Relaxed structures: In2PSb

In In2PSb, one In atom in 14 (next to 3 P and 1 Sb) was replaced by Si, Ge or Pb. All runs used one cell of 28 atoms, in which the atoms and the lattice relaxed.

Si substituting for In (next to 3 P and 1 Sb) in In2PSb (R3m), 1 in 14, relaxed in PBE (VASP):
{"group": "R3", "cell": {"a": 11.766, "c": 21.643}, "sites": [["In", "3a", 0, 0, 0.1515], ["In", "9b", 0.0464, 0.2422, 0.3004], ["In", "9b", 0.0494, 0.2372, 0.8146], ["In", "9b", 0.1453, 0.7213, 0.6371], ["In", "9b", 0.1489, 0.7115, 0.1523], ["P", "3a", 0, 0, 0.2698], ["P", "9b", 0.0514, 0.2357, 0.9339], ["P", "9b", 0.1621, 0.7093, 0.2723], ["Sb", "3a", 0, 0, 0.7573], ["Sb", "9b", 0.047, 0.2397, 0.4323], ["Sb", "9b", 0.1375, 0.7084, 0.7695], ["Si", "3a", 0, 0, 0.6343]]}

Ge substituting for In (next to 3 P and 1 Sb) in In2PSb (R3m), 1 in 14, relaxed in PBE (VASP):
{"group": "R3", "cell": {"a": 11.785, "c": 21.737}, "sites": [["Ge", "3a", 0, 0, 0.2223], ["In", "3a", 0, 0, 0.7064], ["In", "9b", 0.0467, 0.8121, 0.372], ["In", "9b", 0.0491, 0.8101, 0.8875], ["In", "9b", 0.1406, 0.4274, 0.2222], ["In", "9b", 0.1435, 0.4288, 0.7085], ["P", "3a", 0, 0, 0.5883], ["P", "9b", 0.0461, 0.8165, 0.253], ["P", "9b", 0.1448, 0.4302, 0.5896], ["Sb", "3a", 0, 0, 0.0957], ["Sb", "9b", 0.0448, 0.8071, 0.7557], ["Sb", "9b", 0.1426, 0.4286, 0.0906]]}

Pb substituting for In (next to 3 P and 1 Sb) in In2PSb (R3m), 1 in 14, relaxed in PBE (VASP):
{"group": "R3", "cell": {"a": 11.857, "c": 21.924}, "sites": [["In", "3a", 0, 0, 0.7068], ["In", "9b", 0.0418, 0.8087, 0.8888], ["In", "9b", 0.0495, 0.8071, 0.3735], ["In", "9b", 0.1405, 0.4268, 0.7063], ["In", "9b", 0.1444, 0.4329, 0.2207], ["P", "3a", 0, 0, 0.5891], ["P", "9b", 0.0516, 0.797, 0.2562], ["P", "9b", 0.1392, 0.4291, 0.5886], ["Pb", "3a", 0, 0, 0.2237], ["Sb", "3a", 0, 0, 0.0865], ["Sb", "9b", 0.0494, 0.8117, 0.7579], ["Sb", "9b", 0.1449, 0.4301, 0.0893]]}
